Crystal record: BaFe2Ge2O8 (P-3c1)

The starting structure is that of SrAl2Si2O8 (P-3c1), with Al replaced by Fe, Sr replaced by Ba, and Si replaced by Ge.

VASP relaxed the atoms and the lattice in PBE+U, with PBE PAW potentials (O, Fe_pv, Ge_d, Ba_sv_GW), a 520 eV cutoff, Gaussian smearing of 0.05 eV, U = 5.3 eV on Fe d and 5×5×2 k-points along the computed cell's own vectors. r2SCAN was run once at that geometry, with no U, from the same starting spins. The spins are collinear and spin–orbit coupling is left out, so no moment has an orbital part. An atom's moment is the part within a sphere round it, so the atoms' moments needn't add up to the cell's. In a test, such moments on V to Ni lay typically 0.2 to 0.4 μB from measured ordered moments. In a test, a search of spin orders like the one below ended with antiparallel spins for three in four known antiferromagnets, and with parallel ones for seven in eight ferromagnets.

Computing times, on virtual CPUs of a shared Intel Xeon server
Method | k-points | Work | Runs | Total CPU time
PBE+U (VASP) | 5×5×2 | 1 cell of 26 atoms, relaxed | 6 | 4.3 h
r2SCAN (VASP) | 5×5×2 | 1 cell of 26 atoms, fixed geometry | 1 | 98 min
A total includes any relaxation, mostly from another method's geometry, and further runs for band edges, spin states, other properties or references, whose cells and meshes can differ.

The PBE+U formation energy is against the pure elements, each relaxed by the same method but with no U on Fe. It includes the fitted corrections of Wang et al. (2021) that the Materials Project uses: −0.687 eV for each O and −2.256 eV for each Fe. In a test on known compounds, such values lay typically 0.05 eV per atom from measured enthalpies, and over 0.18 in one case of ten. It doesn't show whether the crystal is stable against other compounds.

The crystal is trigonal (P-3c1). Its 26-atom cell in POSCAR format:
BaFe2Ge2O8
1.0
5.5868 0 0
-2.7934 4.8383 0
0 0 16.5395
O Fe Ge Ba
16 4 4 2
Direct
0.3333 0.6667 0.7443
0.6667 0.3333 0.7557
0.6667 0.3333 0.2557
0.3333 0.6667 0.2443
0.9891 0.5958 0.9002
0.4042 0.3932 0.9002
0.6068 0.0109 0.9002
0.0109 0.4042 0.0998
0.5958 0.6068 0.0998
0.3932 0.9891 0.0998
0.9891 0.3932 0.4002
0.6068 0.5958 0.4002
0.4042 0.0109 0.4002
0.0109 0.6068 0.5998
0.3932 0.4042 0.5998
0.5958 0.9891 0.5998
0.3333 0.6667 0.8544
0.6667 0.3333 0.1456
0.3333 0.6667 0.3544
0.6667 0.3333 0.6456
0.6667 0.3333 0.8607
0.3333 0.6667 0.1393
0.6667 0.3333 0.3607
0.3333 0.6667 0.6393
0 0 0
0 0 0.5

Spin moments in μB, in the same order of atoms:
PBE+U: 0.15 −0.15 −0.15 0.15 0.11 0.11 0.11 −0.11 −0.11 −0.11 0.11 0.11 0.11 −0.11 −0.11 −0.11 4.24 −4.24 4.24 −4.24 0.01 −0.01 0.01 −0.01 0.00 0.00
r2SCAN: 0.20 −0.20 −0.20 0.20 0.14 0.14 0.14 −0.14 −0.14 −0.14 0.14 0.14 0.14 −0.14 −0.14 −0.14 4.04 −4.04 4.04 −4.04 0.00 0.00 0.00 0.00 0.00 0.00

Property | Method and value
Net spin moment of the 26-atom cell | PBE+U gives 0.00 μB, r2SCAN gives 0.00 μB
Formation energy | PBE+U gives −2.188 eV/atom
Volume | PBE+U gives 17.20 Å³ per atom

In PBE+U the state given has antiparallel spins that cancel, and a gap at the computed k-points. Its spins started with sizes of 5 μB on Fe. The crystal was first relaxed from a start with parallel spins, and two other patterns of signs were then tried at that geometry. The lower lay 10 meV per atom of Fe below the first state, so it was relaxed in its turn and is the one given. The first had parallel spins, with a net moment of 20.00 μB for this cell. So small a difference leaves the true order open. The relaxation kept the symmetry of the atoms and their starting spins. Any distortions of under 0.02 Å were then averaged out.